Orthorhombic Sc2GaAl2N5 from first principles

Sc2GaAl2N5 was modelled from In2GaAl2N5 (Imm2; itself made from AlN by substitution) by replacing In by Sc.

How was it computed?
PBEsol: plane-wave DFT (Quantum ESPRESSO), gave the structure
PET-OMat-S: machine-learned potential, relaxed for itself
r2SCAN: meta-GGA DFT (VASP), at the PBEsol geometry
AM05: plane-wave DFT (VASP), at the PBEsol geometry

Computing times, on virtual CPUs of a shared server
Method | k-points | One run
PBEsol (Quantum ESPRESSO) | 8×8×8 | 2.7 min on 8 CPUs
AM05 (VASP) | 8×8×8 | not given
r2SCAN (VASP) | 8×8×8 | not given
PET-OMat-S | n/a | under 1 s on 1 CPU
One run is the wall time to compute the 10-atom cell from scratch, at fixed geometry with those k-points, plus any analysis of its bands, orbitals and charges, which differs between methods.

Where are the atoms?
The crystal is orthorhombic, Imm2 (No. 44), with a = 3.236 Å, b = 16.516 Å, c = 4.512 Å. Its sites are N 4d (0, 0.4066, 0.273), 2a (0, 0, 0.252), 4d (0, 0.1925, 0.221); Al 4d (0, 0.0937, 0.002); Ga 2b (0, 1/2, 0.005); Sc 4d (0, 0.3043, 0.000). Sc has 4 N at 2.05 to 2.10 Å; Al has 4 N at 1.91 to 1.92 Å; Ga has 4 N at 1.96 to 1.98 Å.

What does the calculation predict?
Property | Method and value
Band gap (eV) | PBEsol gives 2.48, r2SCAN gives 2.98, AM05 gives 2.52
Formation energy (eV/atom) | PBEsol gives −1.346, PET-OMat-S gives −1.288
Volume per atom (Å³) | PBEsol gives 12.06, PET-OMat-S gives 12.38
Bulk modulus (GPa) | PET-OMat-S gives 158
Harmonic-mean electron mass (m_e) | AM05 gives 0.945

In PBEsol the gap is direct; the valence edge is mainly N p.

What is known of its stability?
At 0 K, PET-OMat-S finds no imaginary vibration in a supercell of 80 atoms.